Magnetic moments of Ba3MgVO6 (C2/c)

The starting structure is that of Sr3MgRhO6 (R-3c), with Rh replaced by V, and Sr replaced by Ba.

Method
VASP relaxed the atoms and the lattice in PBE+U, with PBE PAW potentials (O, Mg, V_pv, Ba_sv_GW), a 520 eV cutoff, Gaussian smearing of 0.05 eV, U = 3.25 eV on V d and 3×3×3 k-points along the computed cell's own vectors. r2SCAN was run once at that geometry, with no U, from the same starting spins. The spins are collinear and spin–orbit coupling is left out, so no moment has an orbital part. An atom's moment is the part within a sphere round it, so the atoms' moments needn't add up to the cell's. In a test, such moments on V to Ni lay typically 0.2 to 0.4 μB from measured ordered moments. In a test, a search of spin orders like the one below ended with antiparallel spins for three in four known antiferromagnets, and with parallel ones for seven in eight ferromagnets.

Computing times, on virtual CPUs of a shared server
Method | k-points | Work | Runs | Total CPU time
PBE+U (VASP) | 3×3×3 | 1 cell of 22 atoms, relaxed | 20 | 10 h
r2SCAN (VASP) | 3×3×3 | 1 cell of 22 atoms, fixed geometry | 1 | 72 min
A total includes any relaxation, mostly from another method's geometry, and further runs for band edges, spin states, other properties or references, whose cells and meshes can differ.

The PBE+U formation energy is against the pure elements, each relaxed by the same method but with no U on V. It includes the fitted corrections of Wang et al. (2021) that the Materials Project uses: −0.687 eV for each O and −1.700 eV for each V. In a test on known compounds, such values lay typically 0.05 eV per atom from measured enthalpies, and over 0.18 in one case of ten. It doesn't show whether the crystal is stable against other compounds.

Structure
The crystal is monoclinic (C2/c). Its 22-atom cell in POSCAR format:
Ba3MgVO6
1.0
5.0758 2.9971 3.6824
-5.2176 3.0124 3.8653
-0.0577 -5.8943 3.6824
O Mg V Ba
12 2 2 6
Direct
0.7607 0.4515 0.582
0.6023 0.7732 0.4775
0.4726 0.5883 0.7793
0.0216 0.725 0.8968
0.9171 0.0468 0.7384
0.7198 0.9099 0.0265
0.2372 0.5468 0.4182
0.3956 0.225 0.5227
0.5253 0.4099 0.221
0.9764 0.2732 0.1035
0.2781 0.0883 0.9738
0.0809 0.9515 0.2619
0.2575 0.2491 0.2416
0.7405 0.7491 0.7586
0.999 0.9991 0.0001
0.499 0.4991 0.5001
0.2525 0.8922 0.6134
0.6085 0.2491 0.8906
0.1122 0.3922 0.7536
0.7455 0.106 0.3869
0.3894 0.7491 0.1097
0.8857 0.606 0.2467

Spin moments in μB, in the same order of atoms:
PBE+U: 0.03 0.00 0.00 0.00 −0.03 0.00 0.03 0.00 0.00 0.00 0.00 −0.03 0.00 0.00 0.99 −0.99 0.00 0.00 0.00 0.00 0.00 0.00
r2SCAN: 0.04 0.00 −0.01 0.00 −0.04 0.01 0.04 0.00 −0.01 0.00 0.01 −0.04 0.00 0.00 0.96 −0.96 0.00 0.00 0.00 0.00 0.00 0.00

Results
Property | Method and value
Net spin moment of the 22-atom cell | PBE+U gives 0.00 μB, r2SCAN gives 0.00 μB
Formation energy | PBE+U gives −2.927 eV/atom
Volume | PBE+U gives 15.58 Å³ per atom

In PBE+U the state given has antiparallel spins that cancel, and a gap at the computed k-points. Its spins started with sizes of 3 μB on V. The crystal was first relaxed from a start with parallel spins, and one other pattern of signs was then tried at that geometry. That lay 73 meV per atom of V below the first state, so it was relaxed in its turn and was taken further. The first had parallel spins, with a net moment of 2.00 μB for this cell. An order that wasn't tried may lie lower. While the symmetry was kept, the lowest of these states had partly filled d levels and no gap. So it was relaxed again with no symmetry, which lets the d orbitals fill otherwise. That lowered it by 48 meV per atom, and gave the structure and values here. The orders weren't compared again. Any distortions of under 0.02 Å were then averaged out. The crystal started in the space group R-3c and ended in C2/c. That change may belong to this one state at 0 K, and need not be seen in a sample.